HfMoGa (I4mm)

This crystal was derived from TaMoGa (I4mm) by replacing Ta by Hf.

The geometry is from r2SCAN (our DFT code, 500 eV cutoff) under symmetry constraints. Values from the hybrid HSE06 (our DFT code) follow a separate relaxation.

Computing times, on virtual CPUs of a shared AMD EPYC server
Method | k-points | One run
r2SCAN (our DFT code) | 11×11×11 | 44 s on 1 CPU
rSCAN (GPAW) | 11×11×11 | not given
HSE06 (our DFT code) | 9×9×9 | 42 s on 4 CPUs
HSE12s+SOC (our DFT code) | 9×9×9 | 2.4 min on 12 CPUs
PBEsol+DMFT (w2dynamics) | 18×18×18 | not given
One run is the wall time to compute the 3-atom cell from scratch, at fixed geometry with those k-points, plus any analysis of its bands, orbitals and charges, which differs between methods. DMFT's k-points and times are for primitive cells, which can have fewer atoms, and one run covers its bands and all the iterations of its loop.

The plasma energy is the unscreened one, from the bands' slopes on the Fermi surface, which was sampled on a fine grid of its own, and not on the k-mesh. It is not the plasmon's energy, which is shifted by transitions between bands. Among metals that have been measured, Drude fits to optical data mostly come within 10% of such values for simple and noble metals. They are up to about 40% lower for transition metals and their compounds, and lower still for strongly correlated ones. The mean over directions is a root mean square. Spin-orbit coupling can matter with Hf: in tests on metals with 5d elements, it lowered the plasma energy by 5% typically and 17% at most. The resistivity is only the part that phonons cause in a perfect, ordered crystal, by the Boltzmann equation with harmonic phonons and no thermal expansion. In tests, half of 74 compounds measured 1.1 to 2 times r2SCAN's value, or 1.2 to 2.1 times PBEsol's, in part from their defects. A quarter measured more, carbides often several times as much, and a few about a third less than was computed. Spin-orbit coupling is left out, and can matter with Hf: in tests with Ta, W, Re, Ir and Pt, leaving it out put the resistivity 4 to 36% low. With a mean free path under about 3 nm a real metal's resistivity begins to saturate. That is left out, and may be why PBEsol puts titanium's and vanadium's about 25% high. Vanadium's is 60% high in r2SCAN, which makes its coupling too strong. The mean over directions is the inverse of the mean conductivity, and is near a polycrystal's value. HSE06 tends to make a metal's bands too wide and its moments too large, so a GGA is often nearer to measurement.

Property | r2SCAN | HSE06
Formation energy (eV/atom) | −0.237 | −0.213
Volume per atom (Å³) | 17.17 | 17.20
Resistivity from phonons at 300 K (mean over directions), in μΩ cm | 75.5 | n/a
Drude plasma energy (mean over directions), in eV | 3.06 | n/a

It has no band gap in r2SCAN, and the states at the Fermi level are mainly Mo d and Hf d. It has none in HSE06 or HSE12s+SOC either. Dynamical mean-field theory (PBEsol+DMFT in w2dynamics; U = 3.2 eV and J = 0.53 eV on Mo d) describes the paramagnet at 600 K. Such results depend on U and J. The paramagnet is a Fermi liquid. It has a mass enhancement of 1.1 and no large unscreened d moment.

At 0 K, r2SCAN finds no imaginary vibration in a supercell of 192 atoms.

The crystal is tetragonal (I4mm). Its primitive cell in POSCAR format:
HfMoGa
1.0
-3.4101 0 0
0 3.4101 0
1.705 -1.705 -4.4305
Ga Mo Hf
1 1 1
Direct
0.318 0.318 0.6359
0.6698 0.6698 0.3397
0.9971 0.9971 0.9942